Relaxed structures: La2S3

The amount of Bi in La2S3 was varied, by putting it in place of one S atom (site 2 of 2) in cells of 30 and 10 atoms. In each cell the atoms and the lattice relaxed.

Bi substituting for S (site 2 of 2) in La2S3 (C2/m), 5.56% Bi, spin-polarized, relaxed in HSE06:
30
Lattice="1.3621 -6.4551 6.8374 1.3008 6.3169 6.7197 -9.7346 -0.0158 6.7172" pbc="T T T"
S -3.621 1.893 5.191
S -7.041 -0.141 5.301
S 0.213 0.079 5.278
S -3.729 -2.068 5.361
La 1.302 -2.199 6.633
La -2.352 4.13 6.732
La -2.365 -0.049 6.821
La -5.974 2.099 6.757
La 1.328 2.179 6.946
La -6.007 -2.206 7.098
S -0.994 -2.101 8.261
S -8.542 -1.859 8.358
S -4.949 0.081 8.433
S -1.072 1.908 8.407
La -7.421 0.355 10.103
La -3.549 6.199 10.136
La 0.152 -0.196 10.154
Bi -5.855 -2.361 11.187
S 1.315 1.851 11.905
S 1.366 -2.16 12.004
S -2.094 -0.199 11.975
S -6.047 1.99 12.1
La -4.716 -0.109 13.497
La -1.041 2.006 13.51
S -7.123 -4.336 14.936
S -7.335 -0.142 15.011
S -3.402 -2.108 15.07
S 0.038 -0.145 15.077
S -3.374 1.755 15.081
La -7.019 -0.131 20.153

Bi substituting for S (site 2 of 2) in La2S3 (C2/m), 5.56% Bi, spin-polarized, relaxed in PBEsol:
30
Lattice="1.3566 -6.3692 6.6808 1.3169 6.2503 6.578 -9.6151 -0.0254 6.5382" pbc="T T T"
S -3.551 1.841 4.993
S 0.08 4.173 5.08
S -6.961 -0.197 5.198
S 0.204 0.215 5.175
S -3.705 -2.075 5.293
La 1.268 -2.157 6.285
La -2.297 4.009 6.584
La -2.333 -0.043 6.687
La 1.364 2.192 6.954
La -5.912 -2.167 7.116
S -0.942 -2.135 7.996
S -8.458 -1.77 8.304
S -4.874 0.224 8.258
S -1.059 1.856 8.308
La 0.213 -0.324 9.911
La -7.325 0.6 9.876
La -3.476 6.035 9.909
Bi -5.715 -2.182 10.734
S 1.336 1.783 11.554
S -2.042 -0.263 11.671
S -5.931 2.07 11.908
La -4.565 -4.269 13.145
La -4.625 -0.105 13.156
La -0.998 1.955 13.164
S -7.049 -4.184 14.484
S -7.202 -0.238 14.602
S -3.357 -2.122 14.705
S 0.091 -0.178 14.727
S -3.277 1.685 14.779
La -6.902 -0.131 19.712

Bi substituting for S (site 2 of 2) in La2S3 (C2/m), 5.56% Bi, spin-polarized, relaxed in r2SCAN:
30
Lattice="1.3725 -6.4685 6.8305 1.3078 6.3363 6.7195 -9.752 -0.01 6.7047" pbc="T T T"
S -3.619 1.899 5.171
S 0.017 4.298 5.161
S -7.055 -0.146 5.293
S 0.209 0.094 5.273
S -3.732 -2.079 5.359
La 1.306 -2.202 6.612
La -5.986 2.113 6.728
La -2.352 4.13 6.725
La -2.367 -0.046 6.819
La 1.337 2.198 6.954
La -6.014 -2.211 7.116
S -0.992 -2.112 8.256
S -8.564 -1.851 8.364
S -4.951 0.104 8.427
S -1.074 1.92 8.412
La 0.165 -0.2 10.144
La -7.431 0.391 10.089
La -3.548 6.203 10.13
Bi -5.861 -2.34 11.163
S 1.331 1.864 11.884
S -2.094 -0.199 11.96
S -6.043 2.019 12.095
La -4.714 -0.102 13.482
La -1.033 2.018 13.497
S -7.133 -4.323 14.911
S -7.334 -0.138 14.993
S -3.402 -2.117 15.057
S 0.061 -0.145 15.063
S -3.366 1.758 15.079
La -7.027 -0.118 20.139

Bi substituting for S (site 2 of 2) in La2S3 (C2/m), 16.7% Bi, spin-polarized, relaxed in HSE06:
10
Lattice="-2.2897 -0.2182 6.9374 3.7165 -6.4589 0.2823 3.6155 6.3997 -0.1798" pbc="T T T"
La 3.723 2.125 0.191
La 3.698 -2.189 0.261
S 1.239 1.992 1.507
S 1.255 -1.911 1.67
S 4.745 -0.008 1.732
La 2.319 0.118 3.53
Bi 3.876 -2.633 4.881
S 0.337 -0.301 5.542
S 3.76 1.767 5.481
La -2.264 -0.207 6.885

Bi substituting for S (site 2 of 2) in La2S3 (C2/m), 16.7% Bi, spin-polarized, relaxed in PBEsol (doubtful: the result may have an error that comes from the set-up or the analysis):
10
Lattice="-2.1925 -0.3939 6.7223 3.5821 -6.3071 0.4502 3.7183 6.3851 -0.2526" pbc="T T T"
La 3.722 2.196 0.273
S 1.197 2.027 1.557
S 1.261 -1.881 1.676
S 4.747 0.007 1.7
La 2.375 0.096 3.462
Bi 3.957 -2.655 4.829
S 3.83 1.658 5.349
S 0.416 -0.371 5.41
La -2.154 -0.373 6.679
La 1.441 -2.52 6.927

Bi substituting for S (site 2 of 2) in La2S3 (C2/m), 16.7% Bi, spin-polarized, relaxed in r2SCAN:
10
Lattice="-2.2914 -0.2149 6.9398 3.7291 -6.4803 0.282 3.6211 6.4173 -0.1753" pbc="T T T"
La 3.733 2.13 0.188
La 3.708 -2.203 0.269
S 1.243 1.998 1.509
S 1.254 -1.921 1.677
S 4.765 -0.007 1.736
La 2.328 0.12 3.531
Bi 3.883 -2.635 4.891
S 0.34 -0.306 5.543
S 3.78 1.778 5.48
La -2.268 -0.205 6.887
